Crystal record: PrCuO3 (R-3c)

This crystal was built from LaCuO3 (R-3c) by replacing La by Pr.

Structure relaxed by PBEsol in the program VASP. Also run on that structure: MS-PBEl (VASP). Relaxed separately: the machine-learned potential SevenNet-l3i5.

Computing times, on virtual CPUs of a shared Intel Xeon server
Method | k-points | One run
PBEsol (VASP) | 7×7×7 | not given
MS-PBEl (VASP) | 7×7×7 | not given
SevenNet-l3i5 | n/a | under 1 s on 1 CPU
PBEsol+DMFT (w2dynamics) | 8×8×8 | 9.1 min on 8 CPUs
One run is the wall time to compute the 10-atom cell from scratch, at fixed geometry with those k-points, plus any analysis of its bands, orbitals and charges, which differs between methods. DMFT's k-points and times are for primitive cells, which can have fewer atoms, and one run covers its bands and all the iterations of its loop.

PBEsol often misses the gap of magnetic compounds like this one. PBEsol: Without U the 4f levels lie too near the Fermi level. MS-PBEl: Without U the 4f levels lie too near the Fermi level. MS-PBEl is a meta-GGA “made simple”, meant for molecules on metals. The density of states is a broadened average over interpolated bands, and can be 20% or more from the value at the Fermi level itself. The spins were started parallel, and another order may lie lower.

Trigonal, R-3c (No. 167, hexagonal axes), with a = 5.486 Å, c = 12.723 Å
O 18e (0, 0.4061, 1/4)
Cu 6b (0, 0, 0)
Pr 6a (0, 0, 1/4)

At 0 K, SevenNet-l3i5 finds it unstable, with imaginary vibration at the zone centre (down to 49i cm⁻¹).

Property | PBEsol | SevenNet-l3i5 | MS-PBEl
Formation energy (eV/atom) | −2.108 | −1.939 | n/a
Spin moment per atom (μB) | 0.30 | n/a | 0.38
Volume per atom (Å³) | 11.05 | 11.61 | n/a
Density of states within 0.4 eV of E_F (states/eV per atom) | 1.35 | n/a | 0.88

It has no band gap in PBEsol, and the states at the Fermi level are mainly Pr f. Dynamical mean-field theory (PBEsol+DMFT in w2dynamics; U = 9.4 eV and J = 0.98 eV on Cu d; a static U of 8 eV on O p; no 4f states) describes the paramagnet at 600 K. Such results depend on U and J, and some true Mott insulators stay metals. The paramagnet is a Fermi liquid. It has a mass enhancement of 1.3 and no large unscreened d moment.